Relaxed structures: Sn3GeO8

One point defect at a time was put into Sn3GeO8: O vacancy (site 1 of 3); O vacancy (site 2 of 3); Sn vacancy (site 2 of 2). The perfect cell has 24 atoms. Its lattice was held, and the atoms relaxed.

A neutral O vacancy (site 1 of 3) in Sn3GeO8 (Immm), 24-atom cell, relaxed in PBE (VASP):
23
Lattice="-6.3201 0 0 0 -6.7145 0 0 0 6.732" pbc="T T T"
O -0.003 -4.725 0.006
O -0.003 -1.99 0.006
Sn -3.443 0 0.501
O -1.414 0 1.241
O -4.594 -3.357 2.078
O -1.656 -3.357 2.09
O -6.23 -5.407 3.31
O -3.099 -5.342 3.339
Sn -6.277 -3.357 3.322
O -3.099 -1.372 3.339
O -6.23 -1.307 3.31
Ge -3.117 -3.357 3.353
Sn -1.507 0 3.353
Sn -4.651 0 3.518
O -4.607 -3.357 4.592
O -1.631 -3.357 4.599
O -1.617 0 5.404
O -4.924 0 5.595
Ge -0.239 0 6.515
O -3.165 -4.697 6.692
Sn -4.72 -3.357 6.694
Sn -1.6 -3.357 6.709
O -3.165 -2.017 6.692

A neutral O vacancy (site 2 of 3) in Sn3GeO8 (Immm), 24-atom cell, relaxed in PBE (VASP):
23
Lattice="-6.3201 0 0 0 -6.7145 0 0 0 6.732" pbc="T T T"
O -3.16 -4.745 0
Sn -4.789 -3.473 0
Sn -1.531 -3.473 0
O -3.16 -2.108 0
O 0 -1.985 0
Ge 0 -0.193 0
Sn -3.16 -0.07 0
O -4.878 -6.64 1.247
O -1.443 -6.64 1.247
O -4.632 -3.338 2.116
O -1.688 -3.338 2.116
Sn -4.747 -6.68 3.366
Sn -1.573 -6.68 3.366
O 0 -5.363 3.366
O -3.16 -5.342 3.366
Ge -3.16 -3.344 3.366
Sn 0 -3.324 3.366
O -3.16 -1.312 3.366
O 0 -1.286 3.366
O -4.632 -3.338 4.616
O -1.688 -3.338 4.616
O -4.878 -6.64 5.485
O -1.443 -6.64 5.485

A neutral Sn vacancy (site 2 of 2) in Sn3GeO8 (Immm), 24-atom cell, spin-polarized, relaxed in PBE (VASP):
{"group": "Pmmm", "cell": {"a": 6.32, "b": 6.715, "c": 6.732}, "sites": [["Ge", "1a", 0, 0, 0], ["Ge", "1h", 0.5, 0.5, 0.5], ["O", "2m", 0, 0.3004, 0], ["O", "2n", 0, 0.197, 0.5], ["O", "2o", 0.5, 0.3017, 0], ["O", "2p", 0.5, 0.2028, 0.5], ["O", "4w", 0.2152, 0, 0.19], ["O", "4x", 0.2673, 0.5, 0.3139], ["Sn", "1g", 0, 0.5, 0.5], ["Sn", "2j", 0.2531, 0, 0.5], ["Sn", "2k", 0.2517, 0.5, 0]]}
